Relaxed structures: SnWO5

In SnWO5, a fraction x of the Sn atoms was replaced by Hf. Every composition used one cell of 14 atoms with 2 of these sites, and the atoms and the lattice relaxed.

HfSnW2O10 (Pm), relaxed in PBEsol (VASP):
{"group": "Pm", "cell": {"a": 6.334, "b": 3.763, "c": 7.52, "beta": 91.77}, "sites": [["Hf", "1a", 0.9799, 0, 0.2404], ["O", "1a", 0.1275, 0, 0.5237], ["O", "1a", 0.2986, 0, 0.183], ["O", "1a", 0.3103, 0, 0.8493], ["O", "1a", 0.657, 0, 0.2608], ["O", "1a", 0.7349, 0, 0.6379], ["O", "1a", 0.8511, 0, 0.9804], ["O", "1b", 0.0182, 0.5, 0.7721], ["O", "1b", 0.4489, 0.5, 0.5276], ["O", "1b", 0.5552, 0.5, 0.9967], ["O", "1b", 0.9763, 0.5, 0.3041], ["Sn", "1a", 0.4546, 0, 0.4657], ["W", "1a", 0.5215, 0, 0.02], ["W", "1a", 0.9917, 0, 0.7382]]}

HfWO5 (Pm), relaxed in r2SCAN (VASP):
{"group": "Pm", "cell": {"a": 6.38, "b": 3.781, "c": 7.496, "beta": 92.02}, "sites": [["Hf", "1a", 0.4526, 0, 0.4676], ["Hf", "1a", 0.9775, 0, 0.2324], ["O", "1a", 0.1223, 0, 0.5207], ["O", "1a", 0.3045, 0, 0.1939], ["O", "1a", 0.3137, 0, 0.8513], ["O", "1a", 0.6627, 0, 0.2688], ["O", "1a", 0.7353, 0, 0.6322], ["O", "1a", 0.8422, 0, 0.9755], ["O", "1b", 0.0171, 0.5, 0.7703], ["O", "1b", 0.4448, 0.5, 0.534], ["O", "1b", 0.5503, 0.5, 0.0081], ["O", "1b", 0.996, 0.5, 0.2872], ["W", "1a", 0.5186, 0, 0.0255], ["W", "1a", 0.9884, 0, 0.7324]]}

HfWO5 (Pm), relaxed in PBEsol (VASP):
{"group": "Pm", "cell": {"a": 6.361, "b": 3.779, "c": 7.477, "beta": 92.3}, "sites": [["Hf", "1a", 0.4536, 0, 0.4673], ["Hf", "1a", 0.9802, 0, 0.2333], ["O", "1a", 0.124, 0, 0.5196], ["O", "1a", 0.3046, 0, 0.1937], ["O", "1a", 0.3097, 0, 0.8524], ["O", "1a", 0.6626, 0, 0.2672], ["O", "1a", 0.7363, 0, 0.6305], ["O", "1a", 0.8418, 0, 0.9753], ["O", "1b", 0.017, 0.5, 0.7696], ["O", "1b", 0.4448, 0.5, 0.5352], ["O", "1b", 0.5496, 0.5, 0.0063], ["O", "1b", 0.9891, 0.5, 0.2915], ["W", "1a", 0.5213, 0, 0.0251], ["W", "1a", 0.9914, 0, 0.733]]}
